Relaxed structures: AgInSeTe

In AgInSeTe, a fraction x of the Se atoms was replaced by S. Every composition used one cell of 8 atoms with 2 of these sites, and the atoms and the lattice relaxed.

AgInSeTe (I212121), relaxed in HSE06 (our DFT code):
{"group": "I2_12_12_1", "cell": {"a": 6.302, "b": 6.417, "c": 12.334}, "sites": [["Ag", "4c", 0, 0.25, 0.6128], ["In", "4c", 0, 0.25, 0.1192], ["Se", "4b", 0.25, 0.0154, 0], ["Te", "4a", 0.2442, 0.5, 0.75]]}

AgInSeTe (I212121), relaxed in MS-PBEl (VASP):
{"group": "I2_12_12_1", "cell": {"a": 6.318, "b": 6.395, "c": 12.38}, "sites": [["Ag", "4c", 0, 0.25, 0.6169], ["In", "4c", 0, 0.25, 0.1189], ["Se", "4b", 0.25, 0.0083, 0], ["Te", "4a", 0.2396, 0.5, 0.75]]}

AgInSeTe (I212121), relaxed in r2SCAN0 (our DFT code):
{"group": "I2_12_12_1", "cell": {"a": 6.275, "b": 6.403, "c": 12.214}, "sites": [["Ag", "4c", 0, 0.25, 0.6117], ["In", "4c", 0, 0.25, 0.1193], ["Se", "4b", 0.25, 0.0173, 0], ["Te", "4a", 0.245, 0.5, 0.75]]}

Ag2In2SeSTe2 (C2), relaxed in MS-PBEl (VASP):
{"group": "C2", "cell": {"a": 13.708, "b": 6.336, "c": 6.239, "beta": 116.65}, "sites": [["Ag", "4c", 0.1116, 0.7422, 0.8453], ["In", "4c", 0.1177, 0.2559, 0.3719], ["S", "2b", 0, 0.483, 0.5], ["Se", "2a", 0, 0.0108, 0], ["Te", "4c", 0.2492, 0.5049, 0.2355]]}

Ag2In2SeSTe2 (C2), relaxed in r2SCAN0 (our DFT code):
{"group": "C2", "cell": {"a": 13.511, "b": 6.37, "c": 6.182, "beta": 116.78}, "sites": [["Ag", "4c", 0.1049, 0.7427, 0.8357], ["In", "4c", 0.1183, 0.2555, 0.371], ["S", "2b", 0, 0.4724, 0.5], ["Se", "2a", 0, 0.0183, 0], ["Te", "4c", 0.2489, 0.5064, 0.2395]]}

AgInSTe (I212121), relaxed in HSE06 (our DFT code):
{"group": "I2_12_12_1", "cell": {"a": 6.117, "b": 6.336, "c": 12.048}, "sites": [["Ag", "4c", 0, 0.25, 0.5998], ["In", "4c", 0, 0.25, 0.1167], ["S", "4b", 0.25, 0.0261, 0], ["Te", "4a", 0.2366, 0.5, 0.75]]}

AgInSTe (I212121), relaxed in r2SCAN0 (our DFT code):
{"group": "I2_12_12_1", "cell": {"a": 6.08, "b": 6.341, "c": 11.927}, "sites": [["Ag", "4c", 0, 0.25, 0.5973], ["In", "4c", 0, 0.25, 0.1174], ["S", "4b", 0.25, 0.0286, 0], ["Te", "4a", 0.2363, 0.5, 0.75]]}
